Relaxed structures: Ru2FeAl

In Ru2FeAl, one Fe atom in 8 was replaced by Mn or Cu. All runs used one cell of 32 atoms, in which the atoms and the lattice relaxed.

Mn substituting for Fe in Ru2FeAl (R-3m), 1 in 8, spin-polarized, relaxed in PBEsol:
{"group": "R-3m", "cell": {"a": 8.347, "c": 20.435}, "sites": [["Al", "6c", 0, 0, 0.2498], ["Al", "18h", 0.0002, 0.5001, 0.7499], ["Fe", "3b", 0, 0, 0.5], ["Fe", "9d", 0, 0.5, 0.5], ["Fe", "9e", 0, 0.5, 0], ["Mn", "3a", 0, 0, 0], ["Ru", "6c", 0, 0, 0.1247], ["Ru", "6c", 0, 0, 0.3749], ["Ru", "18h", 0.0002, 0.5001, 0.1249], ["Ru", "18h", 0.0002, 0.5001, 0.3752]]}

Cu substituting for Fe in Ru2FeAl (R-3m), 1 in 8, spin-polarized, relaxed in PBEsol:
{"group": "R-3m", "cell": {"a": 8.344, "c": 20.437}, "sites": [["Al", "6c", 0, 0, 0.2499], ["Al", "18h", 0.0016, 0.5008, 0.7496], ["Cu", "3a", 0, 0, 0], ["Fe", "3b", 0, 0, 0.5], ["Fe", "9d", 0, 0.5, 0.5], ["Fe", "9e", 0, 0.5, 0], ["Ru", "6c", 0, 0, 0.126], ["Ru", "6c", 0, 0, 0.3754], ["Ru", "18h", 0.0006, 0.5003, 0.1249], ["Ru", "18h", 0.0032, 0.5016, 0.3755]]}
